Relaxed structures: Nb3B2

The amount of Lu in Nb3B2 was varied, by putting it in place of one Nb atom (6-fold site) in cells of 20 and 10 atoms. In each cell the atoms and the lattice relaxed.

Lu substituting for Nb (6-fold site) in Nb3B2 (P4/mbm), 8.33% Lu, relaxed in r2SCAN:
{"group": "Imm2", "cell": {"a": 6.634, "b": 8.804, "c": 8.868}, "sites": [["B", "4c", 0.2452, 0, 0.3999], ["B", "4c", 0.2495, 0, 0.6057], ["B", "8e", 0.2436, 0.1048, 0.9958], ["Lu", "2b", 0, 0.5, 0.6797], ["Nb", "2a", 0, 0, 0.1789], ["Nb", "2a", 0, 0, 0.8205], ["Nb", "2b", 0, 0.5, 0.3169], ["Nb", "4d", 0, 0.1788, 0.5024], ["Nb", "4d", 0, 0.3206, 0.0003], ["Nb", "8e", 0.2466, 0.2515, 0.251]]}

Lu substituting for Nb (6-fold site) in Nb3B2 (P4/mbm), 8.33% Lu, relaxed in PBEsol:
{"group": "Imm2", "cell": {"a": 6.579, "b": 8.743, "c": 8.807}, "sites": [["B", "4c", 0.2451, 0, 0.3993], ["B", "4c", 0.2495, 0, 0.6063], ["B", "8e", 0.2441, 0.1054, 0.996], ["Lu", "2b", 0, 0.5, 0.6799], ["Nb", "2a", 0, 0, 0.1789], ["Nb", "2a", 0, 0, 0.8202], ["Nb", "2b", 0, 0.5, 0.3175], ["Nb", "4d", 0, 0.1789, 0.5022], ["Nb", "4d", 0, 0.3207, 0.0005], ["Nb", "8e", 0.2469, 0.2512, 0.2508]]}

Lu substituting for Nb (6-fold site) in Nb3B2 (P4/mbm), 8.33% Lu, relaxed in HSE06:
{"group": "Imm2", "cell": {"a": 6.615, "b": 8.774, "c": 8.835}, "sites": [["B", "4c", 0.2446, 0, 0.3999], ["B", "4c", 0.2495, 0, 0.6064], ["B", "8e", 0.2425, 0.1055, 0.9952], ["Lu", "2b", 0, 0.5, 0.6793], ["Nb", "2a", 0, 0, 0.1786], ["Nb", "2a", 0, 0, 0.8208], ["Nb", "2b", 0, 0.5, 0.3167], ["Nb", "4d", 0, 0.1785, 0.5027], ["Nb", "4d", 0, 0.3208, 0.0003], ["Nb", "8e", 0.2462, 0.2519, 0.2512]]}

Lu substituting for Nb (6-fold site) in Nb3B2 (P4/mbm), 16.7% Lu, relaxed in r2SCAN:
10
Lattice="0 0 3.3313 6.3005 0.0569 0 0.0569 6.3005 0" pbc="T T T"
Nb 6.292 0.096 0
B 3.827 0.705 0
B 0.623 2.444 0
Nb 3.218 3.171 0
B 5.623 3.802 0
B 2.613 5.735 0
Nb 2.043 1.165 1.666
Nb 5.152 2.03 1.666
Lu 1.174 4.296 1.666
Nb 4.344 5.221 1.666

Lu substituting for Nb (6-fold site) in Nb3B2 (P4/mbm), 16.7% Lu, relaxed in PBEsol:
10
Lattice="0 0 3.3024 6.2552 0.0588 0 0.0588 6.2552 0" pbc="T T T"
Nb 6.25 0.091 0
B 3.805 0.707 0
B 0.624 2.422 0
Nb 3.189 3.151 0
B 5.579 3.781 0
B 2.593 5.691 0
Nb 2.03 1.157 1.651
Nb 5.118 2.02 1.651
Lu 1.167 4.265 1.651
Nb 4.314 5.187 1.651

Lu substituting for Nb (6-fold site) in Nb3B2 (P4/mbm), 16.7% Lu, relaxed in HSE06:
10
Lattice="0 0 3.3242 6.2846 0.0578 0 0.0578 6.2846 0" pbc="T T T"
Nb 6.275 0.104 0
B 3.823 0.709 0
B 0.62 2.426 0
Nb 3.218 3.161 0
B 5.598 3.791 0
B 2.611 5.724 0
Nb 2.042 1.162 1.662
Nb 5.138 2.025 1.662
Lu 1.168 4.282 1.662
Nb 4.334 5.213 1.662
